Computed properties of RhCoAl4 (P4/mmm)

RhCoAl4 was modelled from IrCuAl4 (P4/mmm; itself made from Al2Cu by substitution) by replacing Cu by Co, then replacing Ir by Rh.

How was it computed?
PBEsol: plane-wave DFT (VASP), gave the structure
MACE-MPA-0: machine-learned potential, relaxed for itself
LDA: plane-wave DFT (GPAW), relaxed for itself

Computing times, on virtual CPUs of a shared server
Method | k-points | One run
PBEsol (VASP) | 9×9×7 | not given
LDA (GPAW) | 9×9×7 | 67 s on 2 CPUs
MACE-MPA-0 | n/a | under 1 s on 1 CPU
One run is the wall time to compute the 6-atom cell from scratch, at fixed geometry with those k-points, plus any analysis of its bands, orbitals and charges, which differs between methods.

The density of states is a broadened average over interpolated bands, and can be 20% or more from the value at the Fermi level itself. The properties listed below are for a state with no moment on Co.

Where are the atoms?
The crystal is tetragonal (P4/mmm). Its primitive cell in fractional coordinates:
a, b, c = 4.153, 4.153, 5.419 Å; α, β, γ = 90°, 90°, 90°
Al 0.5 0 0.2595
Al 0 0.5 0.2595
Al 0.5 0 0.7405
Al 0 0.5 0.7405
Co 0 0 0.5
Rh 0 0 0

What does the calculation predict?
Formation energy (eV/atom): PBEsol gives −0.554, MACE-MPA-0 gives −0.560, LDA gives −0.583
Volume per atom (Å³): PBEsol gives 15.58, MACE-MPA-0 gives 15.75, LDA gives 15.25
Bulk modulus (GPa): MACE-MPA-0 gives 133
Density of states at E_F (states/eV per atom): PBEsol gives 0.44, LDA gives 0.43
Highest phonon at Γ (cm⁻¹): PBEsol gives 406, MACE-MPA-0 gives 362

It has no band gap in PBEsol, and the states at the Fermi level are mainly Co d and Rh d.

What is known of its stability?
At 0 K, PBEsol finds no imaginary vibration at the zone centre, though MACE-MPA-0 finds it unstable, with imaginary vibration in a supercell of 48 atoms (down to 50i cm⁻¹).